Relaxed structures: BaRuO4F

One point defect at a time was put into BaRuO4F: F vacancy; Ba vacancy. The perfect cell has 28 atoms. Its lattice was held, and the atoms relaxed.

BaRuO4F (C2/m), spin-polarized, relaxed in r2SCAN:
{"group": "C2/m", "cell": {"a": 10.495, "b": 8.332, "c": 7.373, "beta": 103.95}, "sites": [["Ba", "4i", 0.1897, 0, 0.1238], ["F", "4i", 0.0304, 0, 0.8197], ["O", "4i", 0.0331, 0.5, 0.7904], ["O", "4i", 0.1993, 0.5, 0.4906], ["O", "8j", 0.1859, 0.3337, 0.15], ["Ru", "4i", 0.135, 0.5, 0.2541]]}

A neutral F vacancy in BaRuO4F (C2/m), 28-atom cell, spin-polarized, relaxed in r2SCAN:
27
Lattice="0 -8.332 0 3.4279 4.166 7.1756 -10.4946 0 -0.0616" pbc="T T T"
F -5.265 -4.158 0.005
Ba -8.706 -0.187 0.789
Ba -3.101 -3.868 1.011
O -3.525 -6.739 1.104
O -8.649 -3.019 1.069
F -0.581 -0.869 1.075
O -8.646 -5.726 1.215
O -3.68 -1.183 1.203
O -5.996 0.32 1.683
O -0.55 -4.355 1.856
Ru -4.302 0.269 1.943
Ru -9.342 -4.328 2.012
O -3.326 -4.447 3.615
O 1.652 0.084 3.576
O -3.791 0.295 3.589
O 1.723 -4.241 3.688
Ru 2.229 0.152 5.188
Ru -2.818 -4.436 5.262
O -6.562 0.158 5.34
O -1.124 -4.494 5.529
O -3.436 -2.986 6.01
O 1.555 1.555 5.994
F -6.543 -3.3 6.132
O 1.521 -1.154 6.123
O -3.604 2.572 6.092
Ba -4.006 -0.296 6.192
Ba 1.584 -3.983 6.414
